Relaxed structures: GeScBiTe4

The Ge and Bi atoms of GeScBiTe4 were arranged in different patterns on the sites that they share. All patterns used one cell of 14 atoms with 4 of these sites, and the atoms and the lattice relaxed.

GeScBiTe4 (F222), relaxed in r2SCAN:
{"group": "F222", "cell": {"a": 8.585, "b": 8.59, "c": 12.083}, "sites": [["Bi", "4b", 0, 0, 0.5], ["Ge", "4a", 0, 0, 0], ["Sc", "4c", 0.25, 0.25, 0.25], ["Te", "8g", 0, 0, 0.2423], ["Te", "8h", 0.25, 0.25, 0.0084]]}

GeScBiTe4 (F222), relaxed in PBEsol:
{"group": "F222", "cell": {"a": 8.481, "b": 8.488, "c": 11.934}, "sites": [["Bi", "4b", 0, 0, 0.5], ["Ge", "4a", 0, 0, 0], ["Sc", "4c", 0.25, 0.25, 0.25], ["Te", "8g", 0, 0, 0.2414], ["Te", "8h", 0.25, 0.25, 0.0066]]}

GeScBiTe4 (Cmme), unstable to distortion according to a learned potential, relaxed in PBEsol:
{"group": "Cmme", "cell": {"a": 8.428, "b": 11.998, "c": 8.465}, "sites": [["Bi", "4b", 0.25, 0, 0.5], ["Ge", "4a", 0.25, 0, 0], ["Sc", "4g", 0, 0.25, 0.7636], ["Te", "4e", 0.25, 0.25, 0], ["Te", "4f", 0.25, 0.25, 0.5], ["Te", "8m", 0, 0.0073, 0.7663]]}

GeScBiTe4 (Cccm), unstable to distortion according to a learned potential, relaxed in PBEsol:
{"group": "Cccm", "cell": {"a": 8.437, "b": 11.924, "c": 8.455}, "sites": [["Bi", "4b", 0, 0.5, 0.25], ["Ge", "4a", 0, 0, 0.25], ["Sc", "4f", 0.25, 0.25, 0.5], ["Te", "8h", 0, 0.2424, 0.25], ["Te", "8l", 0.2343, 0.0063, 0.5]]}
